Relaxed structures: TiSiN2O

In TiSiN2O, a fraction x of the Ti atoms was replaced by Zr. Every composition used one cell of 10 atoms with 2 of these sites, and the atoms and the lattice relaxed.

ZrTiSi2N4O2 (P1), relaxed in PBEsol (VASP):
10
Lattice="4.9351 -2.7148 0.0477 4.9726 2.778 0.0453 0.0493 -0.0022 5.2747" pbc="T T T"
N 2.285 -0.233 0.227
N 7.464 -0.37 0.872
O 4.963 -1.556 1.332
Si 6.593 -1.76 1.403
Ti 3.154 -1.569 1.595
N 2.214 0.326 2.851
N 7.784 0.626 3.435
Si 1.808 -0.919 4.004
O 5.224 1.403 4.09
Zr 3.3 1.58 4.269

ZrTiSi2N4O2 (P1), relaxed in PBE (CP2K):
10
Lattice="4.9792 -2.7534 0.0402 5.0112 2.8071 0.0436 0.0445 0.0033 5.3007" pbc="T T T"
N 2.299 -0.246 0.233
N 7.535 -0.409 0.883
O 5.011 -1.594 1.317
Si 6.646 -1.802 1.405
Ti 3.186 -1.613 1.594
N 2.223 0.345 2.876
N 7.837 0.654 3.458
Si 1.813 -0.911 4.02
O 5.264 1.432 4.084
Zr 3.326 1.62 4.282

ZrSiN2O (Cc), relaxed in PBEsol (VASP):
{"group": "Cc", "cell": {"a": 10.125, "b": 5.67, "c": 5.347, "beta": 91.31}, "sites": [["N", "4a", 0.2348, 0.0988, 0.1546], ["N", "4a", 0.2744, 0.4564, 0.5303], ["O", "4a", 0.4856, 0.2808, 0.2575], ["Si", "4a", 0.3271, 0.3345, 0.2537], ["Zr", "4a", 0.178, 0.2143, 0.7967]]}

ZrSiN2O (Cc), relaxed in PBE (CP2K):
{"group": "Cc", "cell": {"a": 10.217, "b": 5.726, "c": 5.373, "beta": 91.21}, "sites": [["N", "4a", 0.2345, 0.1022, 0.1572], ["N", "4a", 0.275, 0.4562, 0.5305], ["O", "4a", 0.4852, 0.2812, 0.2551], ["Si", "4a", 0.3278, 0.336, 0.2536], ["Zr", "4a", 0.1775, 0.2123, 0.7962]]}
